Relaxed structures: CdAlCl4

In CdAlCl4, a fraction x of the Cd atoms was replaced by Zn. Every composition used one cell of 12 atoms with 2 of these sites, and the atoms and the lattice relaxed.

CdAlCl4 (P-1), relaxed in r2SCAN+D3(BJ) (our DFT code):
{"group": "P-1", "cell": {"a": 6.419, "b": 6.452, "c": 9.303, "alpha": 76.55, "beta": 83.74, "gamma": 60.24}, "sites": [["Al", "2i", 0.3351, 0.4155, 0.2588], ["Cd", "2i", 0.0109, 0.0442, 0.3564], ["Cl", "2i", 0.0329, 0.7674, 0.1727], ["Cl", "2i", 0.3139, 0.1451, 0.1697], ["Cl", "2i", 0.3336, 0.3341, 0.4923], ["Cl", "2i", 0.3414, 0.5741, 0.8237]]}

CdAlCl4 (P-1), relaxed in rVV10 (our DFT code):
{"group": "P-1", "cell": {"a": 6.408, "b": 6.465, "c": 9.26, "alpha": 76.75, "beta": 84.18, "gamma": 60.31}, "sites": [["Al", "2i", 0.3366, 0.416, 0.2551], ["Cd", "2i", 0.0177, 0.0409, 0.3543], ["Cl", "2i", 0.0254, 0.7658, 0.1674], ["Cl", "2i", 0.3266, 0.1369, 0.1647], ["Cl", "2i", 0.3336, 0.3339, 0.4917], ["Cl", "2i", 0.3418, 0.5622, 0.8259]]}

CdAlCl4 (P-1), relaxed in r2SCAN+rVV10 (our DFT code):
{"group": "P-1", "cell": {"a": 6.38, "b": 6.416, "c": 9.265, "alpha": 76.62, "beta": 83.82, "gamma": 60.22}, "sites": [["Al", "2i", 0.3355, 0.4156, 0.2578], ["Cd", "2i", 0.0122, 0.0435, 0.356], ["Cl", "2i", 0.0292, 0.768, 0.1714], ["Cl", "2i", 0.3182, 0.1409, 0.1687], ["Cl", "2i", 0.3337, 0.3341, 0.4924], ["Cl", "2i", 0.3406, 0.5704, 0.8248]]}

CdAlCl4 (P-1), relaxed in SCAN+rVV10 (VASP):
{"group": "P-1", "cell": {"a": 6.346, "b": 6.382, "c": 9.241, "alpha": 76.66, "beta": 83.77, "gamma": 60.34}, "sites": [["Al", "2i", 0.3355, 0.4146, 0.2563], ["Cd", "2i", 0.0107, 0.0409, 0.3564], ["Cl", "2i", 0.0277, 0.7664, 0.1706], ["Cl", "2i", 0.3191, 0.1385, 0.1675], ["Cl", "2i", 0.3335, 0.3351, 0.4908], ["Cl", "2i", 0.3399, 0.5703, 0.8257]]}

CdAlCl4 (P-1), relaxed in HSE06+D3(BJ) (our DFT code):
{"group": "P-1", "cell": {"a": 6.398, "b": 6.432, "c": 9.242, "alpha": 76.55, "beta": 83.7, "gamma": 60.26}, "sites": [["Al", "2i", 0.3349, 0.4156, 0.2582], ["Cd", "2i", 0.0104, 0.0444, 0.3551], ["Cl", "2i", 0.0313, 0.7664, 0.1715], ["Cl", "2i", 0.3168, 0.1435, 0.1685], ["Cl", "2i", 0.3328, 0.3341, 0.4926], ["Cl", "2i", 0.3425, 0.5708, 0.824]]}

ZnCdAl2Cl8 (P1), relaxed in rVV10 (our DFT code):
12
Lattice="6.3948 0.0055 -0.0036 3.1823 5.5672 -0.0185 1.0404 1.9305 8.8007" pbc="T T T"
Cl 2.575 1.142 1.517
Cl 2.841 4.652 1.539
Cl 5.754 2.672 1.568
Al 3.715 2.815 2.352
Zn 0.546 0.939 2.996
Cl 6.917 4.696 4.385
Cl 3.706 2.81 4.473
Cd 10.067 6.563 5.468
Al 6.902 4.689 6.52
Cl 7.815 2.863 7.282
Cl 4.854 4.791 7.257
Cl 8.012 6.387 7.315

ZnCdAl2Cl8 (P1), relaxed in r2SCAN+rVV10 (our DFT code):
12
Lattice="6.3642 0.0067 0.0001 3.1681 5.5328 -0.01 1.0409 1.9289 8.7808" pbc="T T T"
Cl 2.525 1.18 1.551
Cl 5.709 2.61 1.591
Cl 2.876 4.645 1.575
Al 3.697 2.806 2.385
Zn 0.538 0.948 2.994
Cl 6.884 4.671 4.369
Cl 3.694 2.8 4.486
Cd 10.031 6.52 5.449
Al 6.875 4.664 6.485
Cl 7.745 2.837 7.24
Cl 4.853 4.809 7.229
Cl 8.012 6.321 7.273

ZnCdAl2Cl8 (P1), relaxed in HSE06+D3(BJ) (our DFT code):
12
Lattice="6.3764 0.005 0.0003 3.1728 5.5443 -0.0123 1.0427 1.9292 8.7762" pbc="T T T"
Cl 2.533 1.19 1.545
Cl 5.711 2.613 1.594
Cl 2.887 4.645 1.57
Al 3.703 2.809 2.378
Zn 0.539 0.947 2.997
Cl 6.899 4.679 4.368
Cl 3.696 2.803 4.473
Cd 10.05 6.53 5.462
Al 6.889 4.671 6.477
Cl 7.753 2.849 7.235
Cl 4.871 4.814 7.217
Cl 8.021 6.321 7.271

ZnAlCl4 (P-1), relaxed in rVV10 (our DFT code) (doubtful: two programs disagree under rVV10):
{"group": "P-1", "cell": {"a": 6.454, "b": 6.461, "c": 8.817, "alpha": 75.38, "beta": 83.27, "gamma": 60.3}, "sites": [["Al", "2i", 0.3308, 0.4108, 0.2739], ["Cl", "2i", 0.0434, 0.7799, 0.181], ["Cl", "2i", 0.2783, 0.1625, 0.1744], ["Cl", "2i", 0.3341, 0.6029, 0.8179], ["Cl", "2i", 0.3345, 0.3209, 0.5225], ["Zn", "2i", 0.0027, 0.044, 0.3622]]}

ZnAlCl4 (P-1), relaxed in HSE06+D3(BJ) (our DFT code):
{"group": "P-1", "cell": {"a": 6.435, "b": 6.438, "c": 8.798, "alpha": 75.32, "beta": 83.27, "gamma": 60.27}, "sites": [["Al", "2i", 0.3301, 0.4101, 0.2778], ["Cl", "2i", 0.0514, 0.7796, 0.1845], ["Cl", "2i", 0.2688, 0.1706, 0.1783], ["Cl", "2i", 0.3342, 0.3207, 0.5241], ["Cl", "2i", 0.335, 0.6124, 0.8147], ["Zn", "2i", 0.0012, 0.0457, 0.3621]]}
